Relaxed structures: Y2Cu2Sn

In Y2Cu2Sn, a fraction x of the Cu atoms was replaced by Ag. Every composition used one cell of 10 atoms with 4 of these sites, and the atoms and the lattice relaxed.

Y2Cu2Sn (P2/m), relaxed in r2SCAN (our DFT code):
{"group": "P2/m", "cell": {"a": 4.279, "b": 3.641, "c": 7.141, "beta": 107.42}, "sites": [["Cu", "2n", 0.2975, 0.5, 0.5951], ["Sn", "1e", 0.5, 0.5, 0], ["Y", "2m", 0.1314, 0, 0.2627]]}

Y2Cu2Sn (P2/m), relaxed in PBEsol (our DFT code):
{"group": "P2/m", "cell": {"a": 4.238, "b": 3.579, "c": 7.091, "beta": 107.38}, "sites": [["Cu", "2n", 0.2982, 0.5, 0.5965], ["Sn", "1e", 0.5, 0.5, 0], ["Y", "2m", 0.1316, 0, 0.2629]]}

Y2Cu2Sn (P2/m), relaxed in GAM (VASP) (doubtful: it relaxed to a cell whose proportions differ from the given one's by over 8%):
{"group": "P2/m", "cell": {"a": 4.404, "b": 3.485, "c": 7.47, "beta": 107.13}, "sites": [["Cu", "2n", 0.2989, 0.5, 0.5978], ["Sn", "1e", 0.5, 0.5, 0], ["Y", "2m", 0.1267, 0, 0.2533]]}

Y2Cu2Sn (P2/m), relaxed in r2SCAN+D3(BJ)-ATM (our DFT code):
{"group": "P2/m", "cell": {"a": 4.259, "b": 3.62, "c": 7.116, "beta": 107.39}, "sites": [["Cu", "2n", 0.2977, 0.5, 0.5954], ["Sn", "1e", 0.5, 0.5, 0], ["Y", "2m", 0.131, 0, 0.2621]]}

Y2Cu2Sn (P2/m), relaxed in HSE06 (our DFT code):
{"group": "P2/m", "cell": {"a": 4.324, "b": 3.624, "c": 7.195, "beta": 107.47}, "sites": [["Cu", "2n", 0.2978, 0.5, 0.5956], ["Sn", "1e", 0.5, 0.5, 0], ["Y", "2m", 0.1291, 0, 0.2588]]}

Y2Cu2Sn (P2/m), relaxed in HISS (our DFT code):
{"group": "P2/m", "cell": {"a": 4.33, "b": 3.626, "c": 7.179, "beta": 107.53}, "sites": [["Cu", "2n", 0.298, 0.5, 0.5962], ["Sn", "1e", 0.5, 0.5, 0], ["Y", "2m", 0.1289, 0, 0.2584]]}

Y4Cu3AgSn2 (Cm), relaxed in PBEsol (our DFT code):
{"group": "Cm", "cell": {"a": 8.625, "b": 7.14, "c": 7.202, "beta": 107.4}, "sites": [["Ag", "2a", 0.3991, 0.5, 0.5972], ["Cu", "2a", 0.0921, 0.5, 0.3989], ["Cu", "2a", 0.1085, 0, 0.4024], ["Cu", "2a", 0.3992, 0, 0.596], ["Sn", "2a", 0.002, 0, 0.01], ["Sn", "2a", 0.5, 0, 0.9988], ["Y", "4b", 0.1853, 0.2501, 0.7416], ["Y", "4b", 0.3142, 0.2479, 0.2568]]}

Y4Cu3AgSn2 (Cm), relaxed in GAM (VASP) (doubtful: it relaxed to a cell whose proportions differ from the given one's by over 8%):
{"group": "Cm", "cell": {"a": 8.96, "b": 6.957, "c": 7.597, "beta": 107.18}, "sites": [["Ag", "2a", 0.399, 0.5, 0.5967], ["Cu", "2a", 0.0934, 0.5, 0.3986], ["Cu", "2a", 0.1066, 0, 0.4008], ["Cu", "2a", 0.3996, 0, 0.5975], ["Sn", "2a", 0.0001, 0.5, 0.9995], ["Sn", "2a", 0.0016, 0, 0.0073], ["Y", "4b", 0.1881, 0.25, 0.753], ["Y", "4b", 0.3118, 0.2489, 0.2468]]}

Y4Cu3AgSn2 (Cm), relaxed in HISS (our DFT code):
{"group": "Cm", "cell": {"a": 8.77, "b": 7.271, "c": 7.286, "beta": 107.51}, "sites": [["Ag", "2a", 0.399, 0.5, 0.5966], ["Cu", "2a", 0.0927, 0.5, 0.3994], ["Cu", "2a", 0.108, 0, 0.4023], ["Cu", "2a", 0.3991, 0, 0.5959], ["Sn", "2a", 0, 0.5, 0.9992], ["Sn", "2a", 0.0019, 0, 0.0091], ["Y", "4b", 0.1862, 0.2502, 0.7453], ["Y", "4b", 0.3135, 0.248, 0.2535]]}

Y2CuAgSn (Pm), relaxed in r2SCAN (our DFT code):
{"group": "Pm", "cell": {"a": 4.402, "b": 3.636, "c": 7.369, "beta": 107.36}, "sites": [["Ag", "1b", 0.7017, 0.5, 0.4034], ["Cu", "1b", 0.3014, 0.5, 0.603], ["Sn", "1b", 0.4956, 0.5, 0.9912], ["Y", "1a", 0.1271, 0, 0.2543], ["Y", "1a", 0.8741, 0, 0.7481]]}

Y2CuAgSn (Pm), relaxed in PBEsol (our DFT code):
{"group": "Pm", "cell": {"a": 4.371, "b": 3.554, "c": 7.325, "beta": 107.36}, "sites": [["Ag", "1b", 0.7013, 0.5, 0.4026], ["Cu", "1b", 0.3019, 0.5, 0.6038], ["Sn", "1b", 0.4959, 0.5, 0.9917], ["Y", "1a", 0.1264, 0, 0.2532], ["Y", "1a", 0.8745, 0, 0.7486]]}

Y2CuAgSn (Pm), relaxed in GAM (VASP) (doubtful: it relaxed to a cell whose proportions differ from the given one's by over 8%):
{"group": "Pm", "cell": {"a": 4.538, "b": 3.475, "c": 7.726, "beta": 107.05}, "sites": [["Ag", "1b", 0.7015, 0.5, 0.4031], ["Cu", "1b", 0.3021, 0.5, 0.6043], ["Sn", "1b", 0.4969, 0.5, 0.9936], ["Y", "1a", 0.1199, 0, 0.2404], ["Y", "1a", 0.8796, 0, 0.7586]]}

Y2CuAgSn (started in Pm), relaxed in r2SCAN+D3(BJ)-ATM (our DFT code):
{"group": "Amm2", "cell": {"a": 3.61, "b": 4.384, "c": 14.031}, "sites": [["Ag", "2b", 0.5, 0, 0.7016], ["Cu", "2b", 0.5, 0, 0.3016], ["Sn", "2b", 0.5, 0, 0.4956], ["Y", "2a", 0, 0, 0.1266], ["Y", "2a", 0, 0, 0.8744]]}

Y2CuAgSn (Pm), relaxed in HSE06 (our DFT code):
{"group": "Pm", "cell": {"a": 4.431, "b": 3.619, "c": 7.425, "beta": 107.35}, "sites": [["Ag", "1b", 0.7018, 0.5, 0.4035], ["Cu", "1b", 0.3015, 0.5, 0.603], ["Sn", "1b", 0.4961, 0.5, 0.9923], ["Y", "1a", 0.1252, 0, 0.2502], ["Y", "1a", 0.8754, 0, 0.7509]]}

Y2CuAgSn (started in Pm), relaxed in HISS (our DFT code):
{"group": "Amm2", "cell": {"a": 3.631, "b": 4.435, "c": 14.128}, "sites": [["Ag", "2b", 0.5, 0, 0.7015], ["Cu", "2b", 0.5, 0, 0.3018], ["Sn", "2b", 0.5, 0, 0.4961], ["Y", "2a", 0, 0, 0.1253], ["Y", "2a", 0, 0, 0.8754]]}

Y4CuAg3Sn2 (Cm), relaxed in PBEsol (our DFT code):
{"group": "Cm", "cell": {"a": 8.885, "b": 7.05, "c": 7.452, "beta": 107.33}, "sites": [["Ag", "2a", 0.0996, 0, 0.3972], ["Ag", "2a", 0.3916, 0.5, 0.5985], ["Ag", "2a", 0.4082, 0, 0.6017], ["Cu", "2a", 0.0983, 0.5, 0.395], ["Sn", "2a", 0.0023, 0.5, 0.0088], ["Sn", "2a", 0.4998, 0.5, 0.999], ["Y", "4b", 0.1884, 0.2495, 0.7528], ["Y", "4b", 0.3116, 0.2499, 0.2471]]}

Y4CuAg3Sn2 (Cm), relaxed in GAM (VASP) (doubtful: it relaxed to a cell whose proportions differ from the given one's by over 8%):
{"group": "Cm", "cell": {"a": 9.249, "b": 6.868, "c": 7.878, "beta": 107.06}, "sites": [["Ag", "2a", 0.0999, 0, 0.399], ["Ag", "2a", 0.3927, 0.5, 0.5982], ["Ag", "2a", 0.4067, 0, 0.6], ["Cu", "2a", 0.0983, 0.5, 0.394], ["Sn", "2a", 0.0018, 0.5, 0.0061], ["Sn", "2a", 0.4999, 0.5, 0.9999], ["Y", "4b", 0.1917, 0.2494, 0.7668], ["Y", "4b", 0.3087, 0.25, 0.2347]]}

Y4CuAg3Sn2 (Cm), relaxed in HISS (our DFT code):
{"group": "Cm", "cell": {"a": 8.988, "b": 7.23, "c": 7.527, "beta": 107.36}, "sites": [["Ag", "2a", 0.0997, 0, 0.3978], ["Ag", "2a", 0.3918, 0.5, 0.5984], ["Ag", "2a", 0.4079, 0, 0.6011], ["Cu", "2a", 0.0984, 0.5, 0.3951], ["Sn", "2a", 0.0021, 0.5, 0.008], ["Sn", "2a", 0.4998, 0.5, 0.9994], ["Y", "4b", 0.1888, 0.2496, 0.7547], ["Y", "4b", 0.3113, 0.2499, 0.2454]]}

Y2Ag2Sn (P2/m), relaxed in r2SCAN (our DFT code):
{"group": "P2/m", "cell": {"a": 4.525, "b": 3.586, "c": 7.637, "beta": 107.23}, "sites": [["Ag", "2n", 0.3018, 0.5, 0.6036], ["Sn", "1e", 0.5, 0.5, 0], ["Y", "2m", 0.1217, 0, 0.243]]}

Y2Ag2Sn (P2/m), relaxed in PBEsol (our DFT code):
{"group": "P2/m", "cell": {"a": 4.508, "b": 3.495, "c": 7.577, "beta": 107.3}, "sites": [["Ag", "2n", 0.3021, 0.5, 0.6042], ["Sn", "1e", 0.5, 0.5, 0], ["Y", "2m", 0.1217, 0, 0.2429]]}

Y2Ag2Sn (P2/m), relaxed in GAM (VASP) (doubtful: it relaxed to a cell whose proportions differ from the given one's by over 8%):
{"group": "P2/m", "cell": {"a": 4.688, "b": 3.416, "c": 8.021, "beta": 106.98}, "sites": [["Ag", "2n", 0.3012, 0.5, 0.6026], ["Sn", "1e", 0.5, 0.5, 0], ["Y", "2m", 0.1144, 0, 0.2282]]}

Y2Ag2Sn (started in P2/m), relaxed in r2SCAN+D3(BJ)-ATM (our DFT code):
{"group": "Cmmm", "cell": {"a": 4.505, "b": 14.538, "c": 3.566}, "sites": [["Ag", "4j", 0, 0.302, 0.5], ["Sn", "2c", 0, 0.5, 0.5], ["Y", "4i", 0, 0.1213, 0]]}

Y2Ag2Sn (P2/m), relaxed in HSE06 (our DFT code):
{"group": "P2/m", "cell": {"a": 4.54, "b": 3.591, "c": 7.662, "beta": 107.23}, "sites": [["Ag", "2n", 0.302, 0.5, 0.6039], ["Sn", "1e", 0.5, 0.5, 0], ["Y", "2m", 0.1205, 0, 0.2414]]}

Y2Ag2Sn (P2/m), relaxed in HISS (our DFT code):
{"group": "P2/m", "cell": {"a": 4.544, "b": 3.605, "c": 7.641, "beta": 107.3}, "sites": [["Ag", "2n", 0.302, 0.5, 0.604], ["Sn", "1e", 0.5, 0.5, 0], ["Y", "2m", 0.1206, 0, 0.2417]]}
